Crystal record: HfNb2 (Fd-3m)

This crystal was modelled from HfV2 (Imma) by replacing V by Nb.

We optimised the atoms and lattice with plane-wave r2SCAN in VASP, keeping the symmetry. For comparison we relaxed it with PBEsol (GPAW) and the machine-learned potential SevenNet-l3i5.

Computing times, on virtual CPUs of a shared Intel Xeon server
Method | k-points | One run
r2SCAN (VASP) | 8×8×8 | not given
r2SCAN (GPAW) | 8×8×8 | 2 min on 4 CPUs
PBEsol (GPAW) | 8×8×8 | 73 s on 2 CPUs
SCAN (VASP) | 8×8×8 | not given
SevenNet-l3i5 | n/a | under 1 s on 1 CPU
One run is the wall time to compute the 6-atom cell from scratch, at fixed geometry with those k-points, plus any analysis of its bands, orbitals and charges, which differs between methods.

The density of states is a broadened average over interpolated bands, and can be 20% or more from the value at the Fermi level itself.

The crystal is cubic (Fd-3m). Its primitive cell in POSCAR format:
HfNb2
1.0
2.7555 2.7555 3.8968
2.7555 -2.7555 3.8968
5.511 0 0
Nb Hf
4 2
Direct
0 0 0
0.5 0.5 0
0.5 0 0
0.5 0 0.5
0.875 0.375 0.375
0.125 0.625 0.625

Property | r2SCAN | PBEsol | SevenNet-l3i5
Formation energy (eV/atom) | 0.051 | 0.049 | 0.078
Volume per atom (Å³) | 19.73 | 19.21 | 19.85
Bulk modulus (GPa) | n/a | n/a | 139
Density of states at E_F (states/eV per atom) | 1.85 | 1.87 | n/a
Highest phonon at Γ (cm⁻¹) | n/a | 300 | 282

It has no band gap in r2SCAN, and the states at the Fermi level are mainly Nb d and Hf d.

At 0 K, PBEsol finds no imaginary vibration at the zone centre. In r2SCAN it is unstable against its elements.